Relaxed structures: InPtZn

A uniaxial stress strained InPtZn along [001]. Positive strain is tensile. The atoms and the rest of the lattice relaxed, so that the only stress is the imposed one.

InPtZn (Imma), -2.4% uniaxial strain along [001], relaxed in PBEsol (VASP):
{"group": "Imma", "cell": {"a": 5.277, "b": 5.483, "c": 6.976}, "sites": [["In", "4e", 0, 0.25, 0.6321], ["Pt", "4a", 0, 0, 0], ["Zn", "4c", 0.25, 0.25, 0.25]]}

InPtZn (Imma), -1.2% uniaxial strain along [001], relaxed in PBEsol (VASP):
{"group": "Imma", "cell": {"a": 5.229, "b": 5.471, "c": 7.062}, "sites": [["In", "4e", 0, 0.25, 0.6315], ["Pt", "4a", 0, 0, 0], ["Zn", "4c", 0.25, 0.25, 0.25]]}

InPtZn (Imma), +1.2% uniaxial strain along [001], relaxed in PBEsol (VASP):
{"group": "Imma", "cell": {"a": 5.127, "b": 5.447, "c": 7.234}, "sites": [["In", "4e", 0, 0.25, 0.6293], ["Pt", "4a", 0, 0, 0], ["Zn", "4c", 0.25, 0.25, 0.25]]}

InPtZn (Imma), +2.4% uniaxial strain along [001], relaxed in PBEsol (VASP):
{"group": "Imma", "cell": {"a": 5.079, "b": 5.443, "c": 7.32}, "sites": [["In", "4e", 0, 0.25, 0.6281], ["Pt", "4a", 0, 0, 0], ["Zn", "4c", 0.25, 0.25, 0.25]]}

InPtZn (Imma), +2.4% uniaxial strain along [001], other dimensions held, relaxed in PBEsol (VASP):
{"group": "Imma", "cell": {"a": 5.177, "b": 5.459, "c": 7.32}, "sites": [["In", "4e", 0, 0.25, 0.6301], ["Pt", "4a", 0, 0, 0], ["Zn", "4c", 0.25, 0.25, 0.25]]}
